Crystal record: PtAuPb2 (R-3m)

PtAuPb2 was built from PtAuBi2 (P-3m1) by replacing Bi by Pb, then relaxing it anew from a structure of space group R-3m.

r2SCAN: meta-GGA DFT (VASP), gave the structure
HSE06: hybrid DFT (VASP), at the r2SCAN geometry
PBEsol: plane-wave DFT (VASP), relaxed for itself
RPA@r2SCAN: random-phase approximation (VASP), at the r2SCAN geometry

Computing times, on virtual CPUs of a shared Intel Xeon server
Method | k-points | One run
r2SCAN (VASP) | 11×11×11 | not given
r2SCAN (GPAW) | 11×11×11 | 12 min on 8 CPUs
PBEsol (VASP) | 11×11×11 | not given
SCAN+rVV10 (VASP) | 11×11×11 | not given
HSE06 (VASP) | 10×10×10 | not given
RPA@r2SCAN (VASP) | n/a | not given
One run is the wall time to compute the 4-atom cell from scratch, at fixed geometry with those k-points, plus any analysis of its bands, orbitals and charges, which differs between methods. HSE06 (VASP) takes its exact exchange from every second k-point along each axis. The RPA's time for a cell covers about twenty starts of its program, on the primitive cell and several k-meshes, which count as one run.

A machine-learned potential finds that this structure, once disturbed, distorts and gains at least 85 meV per atom. The RPA's numerical error is about 5 meV per atom in a crystal with a clear gap and 15 in one without, or at times three times that, so it doesn't resolve smaller differences. The Fermi velocity is from interpolated bands, which at times puts it 10 to 20% too low. HSE06 tends to make a metal's bands too wide and its moments too large, so a GGA is often nearer to measurement. The density of states is a broadened average over interpolated bands, and can be 20% or more from the value at the Fermi level itself.

The crystal is trigonal (R-3m). Its primitive cell in POSCAR format:
PtAuPb2
1.0
-4.0471 0 0
2.0235 -3.5049 0
2.0235 1.1683 6.8785
Pt Au Pb
1 1 2
Direct
0 0 0
0 0.5 0.5
0.512 0.256 0.7681
0.488 0.744 0.2319

In r2SCAN another structure, of space group P-3m1, lies 100 meV/atom lower. In RPA@r2SCAN (VASP), at the r2SCAN geometry, another structure, of space group P-3m1, lies 117 meV/atom lower.

Formation energy (eV/atom): r2SCAN gives −0.103, PBEsol gives 0.000, RPA@r2SCAN gives −0.026
Volume per atom (Å³): r2SCAN gives 24.39, PBEsol gives 23.57
Density of states at E_F (states/eV per atom): r2SCAN gives 0.41, HSE06 gives 0.37, PBEsol gives 0.43
Mean Fermi velocity (10⁵ m/s): r2SCAN gives 10.9, HSE06 gives 12.2, PBEsol gives 10.4

It has no band gap in r2SCAN. It has none in HSE06 either. The machine-learned potential PET-OMAD-S has no result, as it relaxes the crystal to another structure.